Crystal record: RbLiCl2 (P4/nmm)

The starting structure is a calculated one from the Alexandria database (agm002157419).

The geometry is from r2SCAN (our DFT code, 500 eV cutoff) under symmetry constraints. Single-point runs followed with the hybrid HSE06 (Quantum ESPRESSO) and the hybrid DD-r2SCANH+SOC (our DFT code). Values from PBEsol (VASP) follow a separate relaxation.

Computing times, on virtual CPUs of a shared AMD EPYC server
Method | k-points | One run
r2SCAN (our DFT code) | 5×5×3 | 14 s on 1 CPU
PBEsol (VASP) | 5×5×3 | not given
r2SCAN+D3(BJ) (our DFT code) | 5×5×3 | 10 s on 1 CPU
HSE06 (Quantum ESPRESSO) | 3×3×2 | not given
DD-r2SCANH+SOC (our DFT code) | 3×3×2 | 3.9 min on 2 CPUs
HSE06+BSE (VASP) | 6×6×3 | not given
One run is the wall time to compute the 8-atom cell from scratch, at fixed geometry with those k-points, plus any analysis of its bands, orbitals and charges, which differs between methods. One run of DD-r2SCANH+SOC (our DFT code) leaves out the run for its permittivity. The time of a method with +BSE in its name includes its semilocal bands and screening, but not the run whose gap it borrows.

The HSE06 k-mesh misses a band edge, which was reached by a step of 0.10 eV along the r2SCAN bands. DD-r2SCANH is a dielectric-dependent global hybrid on r2SCAN, whose share of exact exchange is 1/ε∞. By the cell's electronic permittivity in r2SCAN, 1/ε∞ is 41.0%.

The crystal is tetragonal (P4/nmm). Its primitive cell in extended XYZ format, in Å:
8
Lattice="0 4.7665 0 0 0 4.7665 9.1594 0 0" pbc="T T T"
Li 8.389 2.383 0
Li 0.771 0 2.383
Cl 0 0 0
Cl 0 2.383 2.383
Cl 6.061 2.383 0
Cl 3.098 0 2.383
Rb 2.785 2.383 0
Rb 6.374 0 2.383

At 0 K, r2SCAN finds no imaginary vibration at the zone centre, though PBEsol finds it unstable against strain.

Property | Method and value
Band gap (eV) | r2SCAN gives 5.65, HSE06 gives 6.15, PBEsol gives 4.82, DD-r2SCANH+SOC gives 8.41
Formation energy (eV/atom) | r2SCAN gives −2.153, PBEsol gives −1.924
Volume per atom (Å³) | r2SCAN gives 26.01, PBEsol gives 25.32
Mean static permittivity | r2SCAN gives 6.8, PBEsol gives 7.4
Harmonic-mean electron mass (m_e) | r2SCAN gives 0.438, PBEsol gives 0.420
Long-wavelength refractive index | r2SCAN gives 1.56, PBEsol gives 1.62
Highest TO phonon at Γ (cm⁻¹) | r2SCAN gives 398, PBEsol gives 395

In r2SCAN the gap is indirect; the valence edge is mainly Cl p; the conduction edge is mainly Rb s and Cl s. TM in the program VASP has no result, as its relaxation didn't settle in 14 steps. Excitons were added by the Bethe-Salpeter equation (HSE06+BSE, in VASP), on PBEsol bands moved rigidly to the gap of HSE06. In tests, such excitons' binding energies lay up to 35% above those of published calculations. The ions are held still. In a polar crystal their screening weakens the real binding, at times severalfold if it is well under 1 eV. The equation's k-mesh and limited bands can put its refractive index 5% off, or 10% near the absorption edge. HSE06's gap is often 1 to 3 eV too narrow in a wide-gap crystal, and about 1 eV in a thin film, which puts the excitons too low by as much, and an index up to 15% too high. In HSE06+BSE, the lowest direct exciton's binding energy is 0.89 eV, the lowest bright exciton's energy is 5.57 eV and the mean refractive index at 589 nm is 1.75. The binding energy counts from the smallest direct gap, and that exciton is bright.